Relaxed structures from a DFT study of B on Li's site in LiNbO3 (R3c)

They can include metastable forms and reference structures, such as a clean host or a free molecule. Learned potentials proposed many of the starting structures, and made any amorphous part.

A periodic cell (1 B, 15 Li, 16 Nb and 48 O atoms), relaxed in HSE06:
80
Lattice="-5.1376 -8.8986 0 -10.2753 0 0 -5.1376 -2.9662 -9.2559" pbc="T T T"
Nb -18.014 -10.428 -8.585
Nb -12.789 -10.384 -8.581
Nb -15.431 -5.88 -8.582
Nb -10.272 -5.929 -8.57
O -9.408 -10.759 -7.755
O -14.881 -4.267 -7.76
O -6.525 -2.773 -7.768
O -14.417 -10.649 -7.697
O -17.426 -8.89 -7.695
O -12.197 -8.858 -7.688
O -9.283 -7.253 -7.703
O -14.396 -7.161 -7.692
O -11.911 -6.135 -7.705
O -6.779 -6.14 -7.689
O -9.618 -4.416 -7.701
O -11.842 -2.806 -7.691
B -5.137 -2.967 -7.356
Li -15.416 -8.9 -7.013
Li -10.291 -9.076 -6.916
Li -7.562 -4.386 -6.926
Li -12.978 -4.338 -6.915
Nb -12.83 -7.375 -6.275
Nb -7.746 -7.421 -6.276
Nb -10.251 -2.995 -6.273
O -15.999 -10.35 -5.403
O -13.863 -8.68 -5.404
O -8.744 -8.725 -5.402
O -16.378 -7.665 -5.399
O -13.459 -5.862 -5.401
O -8.624 -3.209 -5.395
O -11.057 -10.19 -5.315
O -11.214 -7.567 -5.336
O -8.391 -5.923 -5.344
O -6.195 -4.472 -5.309
O -11.223 -4.307 -5.345
O -13.568 -3.128 -5.319
Nb -5.135 -2.963 -4.968
Li -17.893 -10.328 -4.706
Li -12.936 -10.329 -4.715
Li -15.414 -6.037 -4.708
Li -10.275 -5.938 -4.629
Nb -15.41 -8.894 -3.969
Nb -10.31 -8.822 -3.936
Nb -12.759 -4.45 -3.934
Nb -7.752 -4.518 -3.935
O -4.266 -4.537 -3.242
O -6.935 -2.935 -3.232
O -4.208 -1.428 -3.24
O -6.785 -9.156 -3.117
O -14.807 -7.339 -3.118
O -9.226 -1.298 -3.116
O -11.9 -9.043 -3.015
O -9.608 -7.354 -3.022
O -11.839 -5.794 -3.018
O -6.767 -5.792 -3.021
O -9.373 -4.642 -3.013
O -12.15 -2.964 -3.02
Li -12.868 -7.41 -2.3
Li -7.692 -7.441 -2.32
Li -10.256 -2.945 -2.31
Li -5.136 -2.965 -2.114
Nb -5.166 -5.939 -1.653
Nb -7.696 -1.455 -1.656
Nb -2.551 -1.499 -1.652
Nb -10.279 -5.933 -1.571
O -13.376 -8.854 -0.793
O -8.322 -8.864 -0.79
O -6.198 -7.154 -0.797
O -13.796 -6.164 -0.781
O -5.757 -4.386 -0.786
O -8.715 -2.767 -0.782
O -3.597 -2.795 -0.785
O -11.26 -1.788 -0.788
O -6.058 -1.72 -0.776
O -11.271 -7.24 -0.691
O -8.652 -6.14 -0.685
O -10.909 -4.422 -0.689
Li -10.259 -8.899 -0.033
Li -12.855 -4.47 -0.038
Li -7.712 -4.426 -0.041

A periodic cell (1 B, 15 Li, 16 Nb and 48 O atoms, charge +2), relaxed in DD-RSH-CAM:
80
Lattice="-5.1376 -8.8986 0 -10.2753 0 0 -5.1376 -2.9662 -9.2559" pbc="T T T"
Nb -12.833 -10.453 -8.487
Nb -18.044 -10.344 -8.484
Nb -15.347 -5.887 -8.485
Nb -10.273 -5.93 -8.539
O -12.2 -8.899 -7.71
O -9.247 -7.197 -7.666
O -11.885 -6.194 -7.671
O -6.746 -6.121 -7.719
O -9.691 -4.413 -7.663
O -11.873 -2.78 -7.712
O -14.458 -10.633 -7.647
O -17.38 -8.858 -7.645
O -14.392 -7.21 -7.647
O -9.31 -10.565 -7.513
O -14.759 -4.454 -7.51
O -6.749 -2.786 -7.508
Li -15.406 -8.896 -6.973
Li -10.278 -8.882 -6.953
Li -12.821 -4.45 -6.956
Li -7.714 -4.464 -6.95
Nb -12.838 -7.406 -6.235
Nb -7.713 -7.407 -6.232
Nb -10.276 -2.966 -6.234
Nb -5.136 -2.961 -6.165
O -16.049 -10.34 -5.403
O -13.851 -8.725 -5.406
O -16.347 -7.627 -5.397
O -8.715 -8.654 -5.326
O -11.213 -7.668 -5.322
O -13.417 -5.924 -5.323
O -8.3 -5.87 -5.33
O -11.314 -4.256 -5.33
O -8.701 -3.217 -5.316
O -10.891 -10.354 -5.248
O -6.136 -4.254 -5.246
O -13.802 -3.186 -5.236
Li -7.715 -10.319 -4.718
Li -15.359 -5.944 -4.721
Li -7.748 -1.511 -4.716
Li -10.269 -5.926 -4.612
Nb -15.41 -8.894 -3.99
Nb -10.343 -8.847 -3.908
Nb -7.708 -4.526 -3.904
Nb -12.758 -4.404 -3.911
O -6.766 -9.116 -3.111
O -14.781 -7.383 -3.106
O -9.276 -1.304 -3.111
O -11.921 -9.087 -2.956
O -9.693 -7.376 -3.013
O -11.812 -5.712 -3.013
O -9.314 -4.718 -3.016
O -4.162 -4.728 -2.977
O -7.143 -2.925 -2.976
O -4.1 -1.247 -2.978
O -6.722 -5.778 -2.95
O -12.177 -2.933 -2.949
Li -7.774 -7.417 -2.408
Li -12.807 -7.347 -2.405
Li -10.226 -3.025 -2.404
Li -5.13 -2.963 -2.378
Nb -5.025 -5.904 -1.686
Nb -7.748 -1.583 -1.681
Nb -2.642 -1.392 -1.685
Nb -10.275 -5.929 -1.539
B -15.416 -8.898 -0.717
O -14.011 -8.945 -0.736
O -8.314 -8.828 -0.724
O -5.804 -7.66 -0.732
O -11.341 -7.228 -0.723
O -13.767 -6.185 -0.715
O -8.626 -6.206 -0.715
O -5.712 -4.496 -0.715
O -10.866 -4.366 -0.721
O -8.757 -2.786 -0.732
O -3.534 -2.696 -0.721
O -6.184 -1.701 -0.707
O -11.019 -1.193 -0.729
Li -10.35 -8.872 -0.018
Li -7.685 -4.521 -0.021
Li -12.787 -4.388 -0.019

A periodic cell (1 B, 15 Li, 16 Nb and 48 O atoms, charge +1, net moment 1 μB), relaxed in DD-RSH-CAM:
80
Lattice="-5.1376 -8.8986 0 -10.2753 0 0 -5.1376 -2.9662 -9.2559" pbc="T T T"
Nb -18.06 -10.363 -8.5
Nb -12.831 -10.444 -8.491
Nb -15.291 -5.905 -8.5
Nb -10.288 -5.922 -8.545
O -17.385 -8.881 -7.665
O -12.196 -8.905 -7.7
O -9.257 -7.2 -7.688
O -11.894 -6.188 -7.665
O -6.754 -6.149 -7.738
O -9.687 -4.416 -7.656
O -11.879 -2.788 -7.715
O -14.461 -10.632 -7.646
O -14.389 -7.242 -7.62
O -9.316 -10.566 -7.504
O -14.756 -4.472 -7.49
O -6.752 -2.789 -7.517
Li -15.422 -8.902 -6.969
Li -10.254 -8.874 -6.952
Li -7.698 -4.49 -6.962
Li -12.816 -4.45 -6.948
Nb -7.691 -7.376 -6.263
Nb -12.837 -7.411 -6.23
Nb -10.265 -2.965 -6.238
Nb -5.134 -2.972 -6.173
O -16.044 -10.34 -5.403
O -13.832 -8.734 -5.385
O -8.706 -8.651 -5.362
O -16.334 -7.634 -5.402
O -8.299 -5.878 -5.354
O -10.883 -10.363 -5.267
O -11.194 -7.656 -5.346
O -13.417 -5.931 -5.318
O -11.312 -4.253 -5.332
O -6.136 -4.265 -5.259
O -8.7 -3.212 -5.313
O -13.797 -3.189 -5.235
Li -7.719 -10.296 -4.743
Li -15.366 -5.951 -4.724
Li -7.714 -1.507 -4.666
Li -10.236 -5.918 -4.614
Nb -15.407 -8.895 -3.984
Nb -10.314 -8.838 -3.941
Nb -7.689 -4.493 -3.881
Nb -12.751 -4.396 -3.905
O -6.764 -9.11 -3.115
O -14.775 -7.386 -3.097
O -9.276 -1.299 -3.097
O -11.888 -9.086 -3.028
O -9.669 -7.37 -3.021
O -6.709 -5.797 -2.957
O -11.82 -5.726 -3.023
O -9.323 -4.731 -3.019
O -4.163 -4.711 -2.978
O -7.121 -2.974 -2.99
O -4.08 -1.248 -2.995
O -12.159 -2.942 -2.936
Li -12.796 -7.371 -2.416
Li -7.766 -7.41 -2.419
Li -5.151 -2.932 -2.379
Li -10.175 -3.035 -2.344
Nb -5.034 -5.886 -1.693
Nb -7.735 -1.503 -1.663
Nb -2.645 -1.388 -1.677
Nb -10.28 -5.945 -1.55
O -11.36 -7.261 -0.752
B -15.455 -8.862 -0.687
O -14.068 -8.884 -0.665
O -8.341 -8.828 -0.724
O -5.857 -7.624 -0.717
O -13.781 -6.169 -0.715
O -8.632 -6.207 -0.706
O -5.731 -4.495 -0.712
O -10.897 -4.419 -0.712
O -8.857 -2.813 -0.685
O -3.529 -2.699 -0.723
O -6.148 -1.718 -0.7
O -11.061 -1.154 -0.728
Li -7.725 -4.475 -0.066
Li -10.362 -8.886 -0.028
Li -12.787 -4.385 0.001

A periodic cell (1 B, 15 Li, 16 Nb and 48 O atoms), relaxed in DD-RSH-CAM:
80
Lattice="-5.1376 -8.8986 0 -10.2753 0 0 -5.1376 -2.9662 -9.2559" pbc="T T T"
Nb -18.002 -10.425 -8.597
Nb -12.79 -10.382 -8.584
Nb -15.433 -5.891 -8.589
Nb -10.269 -5.928 -8.577
O -9.403 -10.773 -7.786
O -14.893 -4.269 -7.775
O -6.52 -2.762 -7.783
O -14.398 -10.677 -7.698
O -17.455 -8.891 -7.696
O -12.219 -8.87 -7.679
O -9.255 -7.214 -7.713
O -14.382 -7.136 -7.692
O -11.892 -6.181 -7.712
O -6.756 -6.152 -7.68
O -9.666 -4.411 -7.707
O -11.839 -2.778 -7.682
B -5.131 -2.964 -7.415
Li -15.414 -8.897 -6.965
Li -10.316 -9.111 -6.896
Li -7.518 -4.387 -6.898
Li -13.002 -4.304 -6.893
Nb -12.827 -7.371 -6.271
Nb -7.753 -7.419 -6.28
Nb -10.247 -3.002 -6.271
O -15.976 -10.354 -5.409
O -13.872 -8.659 -5.407
O -8.76 -8.705 -5.408
O -16.398 -7.681 -5.403
O -13.436 -5.862 -5.399
O -8.633 -3.227 -5.397
O -11.051 -10.19 -5.305
O -11.224 -7.577 -5.333
O -8.372 -5.927 -5.34
O -6.203 -4.459 -5.296
O -11.228 -4.291 -5.342
O -13.574 -3.141 -5.305
Nb -5.135 -2.958 -5.009
Li -17.89 -10.327 -4.707
Li -12.938 -10.324 -4.71
Li -15.414 -6.034 -4.706
Li -10.273 -5.932 -4.661
Nb -15.411 -8.895 -3.974
Nb -10.31 -8.822 -3.932
Nb -12.756 -4.456 -3.924
Nb -7.759 -4.514 -3.924
O -4.24 -4.573 -3.23
O -6.987 -2.934 -3.21
O -4.2 -1.398 -3.245
O -6.773 -9.178 -3.121
O -14.834 -7.347 -3.118
O -9.225 -1.273 -3.115
O -11.89 -9.056 -3.018
O -9.627 -7.361 -3.011
O -11.83 -5.783 -3.012
O -6.764 -5.768 -3.017
O -9.366 -4.661 -3.01
O -12.167 -2.973 -3.014
Li -12.859 -7.419 -2.313
Li -7.697 -7.434 -2.307
Li -10.266 -2.95 -2.304
Li -5.136 -2.969 -2.123
Nb -5.159 -5.938 -1.655
Nb -7.698 -1.461 -1.658
Nb -2.548 -1.497 -1.653
Nb -10.274 -5.93 -1.577
O -13.339 -8.852 -0.802
O -8.303 -8.863 -0.797
O -6.212 -7.128 -0.8
O -13.805 -6.178 -0.786
O -5.726 -4.388 -0.79
O -3.613 -2.766 -0.794
O -8.726 -2.745 -0.781
O -11.277 -1.813 -0.791
O -6.073 -1.744 -0.781
O -11.275 -7.218 -0.687
O -8.66 -6.162 -0.683
O -10.883 -4.421 -0.687
Li -10.241 -8.899 -0.024
Li -12.86 -4.471 -0.023
Li -7.714 -4.42 -0.021

A periodic cell (16 Li, 16 Nb and 48 O atoms), relaxed in HSE06:
80
Lattice="-5.1376 -8.8986 0 -10.2753 0 0 -5.1376 -2.9662 -9.2559" pbc="T T T"
Li -5.137 -2.966 -8.743
Nb -17.996 -10.363 -8.537
Nb -12.851 -10.402 -8.534
Nb -15.387 -5.926 -8.537
Nb -10.271 -5.929 -8.47
O -9.314 -10.449 -7.803
O -14.662 -4.505 -7.802
O -6.843 -2.843 -7.803
O -14.533 -10.595 -7.657
O -17.319 -8.812 -7.655
O -14.386 -7.289 -7.653
O -12.211 -8.874 -7.623
O -9.279 -7.248 -7.625
O -11.91 -6.143 -7.63
O -6.757 -6.141 -7.623
O -9.63 -4.413 -7.625
O -11.85 -2.782 -7.625
Li -15.412 -8.9 -6.99
Li -10.314 -9.094 -6.932
Li -7.516 -4.388 -6.931
Li -12.987 -4.315 -6.932
Nb -7.686 -7.45 -6.264
Nb -12.886 -7.412 -6.263
Nb -10.254 -2.928 -6.26
O -16.026 -10.334 -5.331
O -10.996 -10.303 -5.294
O -13.862 -8.711 -5.33
O -8.709 -8.711 -5.334
O -16.355 -7.65 -5.324
O -11.213 -7.631 -5.312
O -13.466 -5.9 -5.335
O -8.332 -5.89 -5.318
O -6.125 -4.37 -5.292
O -11.282 -4.274 -5.322
O -8.651 -3.182 -5.331
O -13.699 -3.119 -5.292
Li -12.931 -10.371 -4.683
Li -17.927 -10.304 -4.682
Li -15.375 -6.012 -4.681
Li -10.275 -5.93 -4.691
Nb -5.137 -2.964 -4.629
Nb -15.409 -8.896 -3.904
Nb -10.338 -8.785 -3.943
Nb -7.769 -4.56 -3.941
Nb -12.714 -4.445 -3.94
O -4.286 -4.424 -3.204
O -6.824 -2.971 -3.201
O -4.298 -1.502 -3.202
O -6.795 -9.155 -3.064
O -14.8 -7.334 -3.063
O -9.228 -1.31 -3.06
O -11.909 -9.07 -2.993
O -9.608 -7.359 -3.031
O -11.839 -5.792 -3.033
O -6.742 -5.78 -2.989
O -9.37 -4.642 -3.032
O -12.168 -2.95 -2.99
Li -12.846 -7.378 -2.278
Li -7.734 -7.441 -2.279
Li -10.236 -2.978 -2.277
Li -5.135 -2.969 -1.926
Nb -10.274 -5.932 -1.565
Nb -5.158 -5.948 -1.591
Nb -7.707 -1.459 -1.593
Nb -2.545 -1.49 -1.591
O -8.389 -8.845 -0.832
O -13.741 -6.111 -0.828
O -8.695 -2.841 -0.831
O -13.451 -8.888 -0.703
O -11.261 -7.261 -0.746
O -6.126 -7.21 -0.704
O -8.631 -6.123 -0.74
O -10.93 -4.414 -0.743
O -5.742 -4.405 -0.707
O -3.588 -2.775 -0.708
O -11.246 -1.701 -0.699
O -6.078 -1.722 -0.701
Li -10.297 -8.892 -0.026
Li -7.693 -4.469 -0.028
Li -12.827 -4.43 -0.03

A periodic cell (16 Li, 16 Nb and 48 O atoms), relaxed in DD-RSH-CAM:
80
Lattice="-5.1376 -8.8986 0 -10.2753 0 0 -5.1376 -2.9662 -9.2559" pbc="T T T"
Li -5.14 -2.966 -8.623
Nb -17.989 -10.353 -8.535
Nb -12.866 -10.4 -8.532
Nb -15.386 -5.941 -8.535
Nb -10.273 -5.93 -8.476
O -9.302 -10.453 -7.806
O -14.674 -4.515 -7.806
O -6.849 -2.829 -7.805
O -14.532 -10.613 -7.656
O -17.338 -8.806 -7.655
O -14.375 -7.277 -7.651
O -12.236 -8.894 -7.613
O -9.253 -7.209 -7.625
O -11.891 -6.188 -7.63
O -6.732 -6.151 -7.612
O -9.68 -4.409 -7.625
O -11.858 -2.753 -7.614
Li -15.415 -8.9 -6.99
Li -10.341 -9.15 -6.92
Li -7.458 -4.382 -6.92
Li -13.026 -4.263 -6.919
Nb -7.691 -7.451 -6.26
Nb -12.886 -7.41 -6.259
Nb -10.253 -2.932 -6.257
O -16.007 -10.339 -5.329
O -10.988 -10.308 -5.274
O -13.871 -8.692 -5.327
O -8.714 -8.695 -5.333
O -16.369 -7.667 -5.323
O -11.228 -7.648 -5.304
O -13.452 -5.906 -5.334
O -8.314 -5.894 -5.309
O -6.127 -4.36 -5.273
O -11.29 -4.255 -5.313
O -8.665 -3.195 -5.332
O -13.708 -3.125 -5.273
Li -12.945 -10.371 -4.691
Li -17.922 -10.294 -4.692
Li -15.372 -6.023 -4.69
Li -10.277 -5.93 -4.695
Nb -5.137 -2.964 -4.605
Nb -15.411 -8.897 -3.909
Nb -10.344 -8.79 -3.936
Nb -7.767 -4.563 -3.936
Nb -12.716 -4.44 -3.934
O -4.282 -4.422 -3.213
O -6.827 -2.979 -3.211
O -4.304 -1.497 -3.209
O -6.78 -9.186 -3.063
O -14.836 -7.334 -3.062
O -9.211 -1.281 -3.059
O -11.893 -9.076 -2.981
O -9.624 -7.366 -3.026
O -11.839 -5.777 -3.029
O -6.748 -5.763 -2.979
O -9.359 -4.652 -3.027
O -12.183 -2.964 -2.978
Li -12.849 -7.36 -2.268
Li -7.752 -7.449 -2.27
Li -10.221 -2.988 -2.268
Li -5.136 -2.968 -1.912
Nb -5.169 -5.953 -1.587
Nb -10.276 -5.933 -1.575
Nb -2.538 -1.497 -1.587
Nb -7.707 -1.447 -1.589
O -8.369 -8.85 -0.837
O -13.757 -6.128 -0.834
O -8.703 -2.821 -0.836
O -13.409 -8.882 -0.698
O -11.27 -7.238 -0.74
O -6.155 -7.174 -0.699
O -8.65 -6.141 -0.736
O -10.908 -4.421 -0.738
O -5.724 -4.405 -0.71
O -3.601 -2.759 -0.711
O -11.265 -1.742 -0.694
O -6.089 -1.74 -0.705
Li -10.304 -8.895 -0.034
Li -7.69 -4.472 -0.034
Li -12.829 -4.426 -0.036
